Relaxed structures: WV2O6

In WV2O6, one W atom in 4 was replaced by Sc or Cr. All runs used one cell of 36 atoms, in which the atoms and the lattice relaxed.

Sc substituting for W in WV2O6 (P42/mnm), 1 in 4, spin-polarized, relaxed in r2SCAN:
{"group": "Immm", "cell": {"a": 6.486, "b": 6.562, "c": 17.749}, "sites": [["O", "4g", 0, 0.3069, 0], ["O", "4h", 0, 0.2991, 0.5], ["O", "8l", 0, 0.2977, 0.3276], ["O", "8l", 0, 0.306, 0.1684], ["O", "8m", 0.1976, 0, 0.4199], ["O", "8m", 0.2022, 0, 0.2488], ["O", "8m", 0.2065, 0, 0.0928], ["Sc", "2a", 0, 0, 0], ["V", "4i", 0, 0, 0.164], ["V", "4i", 0, 0, 0.3321], ["V", "4j", 0, 0.5, 0.0779], ["V", "4j", 0, 0.5, 0.4151], ["W", "2c", 0, 0, 0.5], ["W", "4j", 0, 0.5, 0.2492]]}

Sc substituting for W in WV2O6 (P42/mnm), 1 in 4, spin-polarized, relaxed in PBEsol:
{"group": "Immm", "cell": {"a": 6.477, "b": 6.557, "c": 17.459}, "sites": [["O", "4g", 0, 0.3083, 0], ["O", "4h", 0, 0.2989, 0.5], ["O", "8l", 0, 0.2948, 0.3294], ["O", "8l", 0, 0.3033, 0.168], ["O", "8m", 0.1998, 0, 0.2506], ["O", "8m", 0.2016, 0, 0.4177], ["O", "8m", 0.2071, 0, 0.0927], ["Sc", "2a", 0, 0, 0], ["V", "4i", 0, 0, 0.1644], ["V", "4i", 0, 0, 0.3342], ["V", "4j", 0, 0.5, 0.0789], ["V", "4j", 0, 0.5, 0.4152], ["W", "2c", 0, 0, 0.5], ["W", "4j", 0, 0.5, 0.2506]]}

Sc substituting for W in WV2O6 (P42/mnm), 1 in 4, spin-polarized, relaxed in r2SCAN+rVV10:
{"group": "Immm", "cell": {"a": 6.471, "b": 6.544, "c": 17.712}, "sites": [["O", "4g", 0, 0.3067, 0], ["O", "4h", 0, 0.2991, 0.5], ["O", "8l", 0, 0.2974, 0.3277], ["O", "8l", 0, 0.3056, 0.1683], ["O", "8m", 0.1979, 0, 0.4197], ["O", "8m", 0.202, 0, 0.2489], ["O", "8m", 0.2067, 0, 0.0927], ["Sc", "2a", 0, 0, 0], ["V", "4i", 0, 0, 0.164], ["V", "4i", 0, 0, 0.3322], ["V", "4j", 0, 0.5, 0.0781], ["V", "4j", 0, 0.5, 0.4152], ["W", "2c", 0, 0, 0.5], ["W", "4j", 0, 0.5, 0.2492]]}

Sc substituting for W in WV2O6 (P42/mnm), 1 in 4, spin-polarized, relaxed in HSE06:
{"group": "Immm", "cell": {"a": 6.497, "b": 6.564, "c": 17.786}, "sites": [["O", "4g", 0, 0.3054, 0], ["O", "4h", 0, 0.2944, 0.5], ["O", "8l", 0, 0.3007, 0.3263], ["O", "8l", 0, 0.3071, 0.1682], ["O", "8m", 0.197, 0, 0.4208], ["O", "8m", 0.2, 0, 0.0935], ["O", "8m", 0.2039, 0, 0.2478], ["Sc", "2a", 0, 0, 0], ["V", "4i", 0, 0, 0.1628], ["V", "4i", 0, 0, 0.3314], ["V", "4j", 0, 0.5, 0.0764], ["V", "4j", 0, 0.5, 0.4139], ["W", "2c", 0, 0, 0.5], ["W", "4j", 0, 0.5, 0.2486]]}

Cr substituting for W in WV2O6 (P42/mnm), 1 in 4, spin-polarized, relaxed in r2SCAN:
{"group": "Immm", "cell": {"a": 6.482, "b": 6.528, "c": 17.545}, "sites": [["Cr", "2d", 0, 0.5, 0], ["O", "4g", 0, 0.2014, 0], ["O", "4h", 0, 0.2035, 0.5], ["O", "8l", 0, 0.1935, 0.1674], ["O", "8l", 0, 0.2028, 0.3286], ["O", "8m", 0.1989, 0.5, 0.4192], ["O", "8m", 0.202, 0.5, 0.2467], ["O", "8m", 0.2025, 0.5, 0.0861], ["V", "4i", 0, 0, 0.0772], ["V", "4i", 0, 0, 0.417], ["V", "4j", 0, 0.5, 0.1604], ["V", "4j", 0, 0.5, 0.3318], ["W", "2b", 0, 0.5, 0.5], ["W", "4i", 0, 0, 0.2496]]}

Cr substituting for W in WV2O6 (P42/mnm), 1 in 4, spin-polarized, relaxed in PBEsol:
{"group": "Immm", "cell": {"a": 6.474, "b": 6.521, "c": 17.242}, "sites": [["Cr", "2d", 0, 0.5, 0], ["O", "4g", 0, 0.2025, 0], ["O", "4h", 0, 0.203, 0.5], ["O", "8l", 0, 0.1969, 0.1671], ["O", "8l", 0, 0.2056, 0.3309], ["O", "8m", 0.2001, 0.5, 0.2482], ["O", "8m", 0.2021, 0.5, 0.0853], ["O", "8m", 0.2034, 0.5, 0.4168], ["V", "4i", 0, 0, 0.0776], ["V", "4i", 0, 0, 0.4166], ["V", "4j", 0, 0.5, 0.1613], ["V", "4j", 0, 0.5, 0.3339], ["W", "2b", 0, 0.5, 0.5], ["W", "4i", 0, 0, 0.2508]]}

Cr substituting for W in WV2O6 (P42/mnm), 1 in 4, spin-polarized, relaxed in r2SCAN+rVV10:
{"group": "Immm", "cell": {"a": 6.466, "b": 6.511, "c": 17.506}, "sites": [["Cr", "2d", 0, 0.5, 0], ["O", "4g", 0, 0.2019, 0], ["O", "4h", 0, 0.2034, 0.5], ["O", "8l", 0, 0.1939, 0.1673], ["O", "8l", 0, 0.2031, 0.3288], ["O", "8m", 0.1994, 0.5, 0.4189], ["O", "8m", 0.2017, 0.5, 0.2467], ["O", "8m", 0.2027, 0.5, 0.0859], ["V", "4i", 0, 0, 0.0772], ["V", "4i", 0, 0, 0.4169], ["V", "4j", 0, 0.5, 0.1604], ["V", "4j", 0, 0.5, 0.332], ["W", "2b", 0, 0.5, 0.5], ["W", "4i", 0, 0, 0.2496]]}

Cr substituting for W in WV2O6 (P42/mnm), 1 in 4, spin-polarized, relaxed in HSE06:
{"group": "Immm", "cell": {"a": 6.492, "b": 6.531, "c": 17.597}, "sites": [["Cr", "2d", 0, 0.5, 0], ["O", "4g", 0, 0.2026, 0], ["O", "4h", 0, 0.2063, 0.5], ["O", "8l", 0, 0.1935, 0.1675], ["O", "8l", 0, 0.1999, 0.3271], ["O", "8m", 0.1976, 0.5, 0.4203], ["O", "8m", 0.1982, 0.5, 0.0878], ["O", "8m", 0.2041, 0.5, 0.2457], ["V", "4i", 0, 0, 0.0757], ["V", "4i", 0, 0, 0.4156], ["V", "4j", 0, 0.5, 0.1591], ["V", "4j", 0, 0.5, 0.3307], ["W", "2b", 0, 0.5, 0.5], ["W", "4i", 0, 0, 0.2489]]}
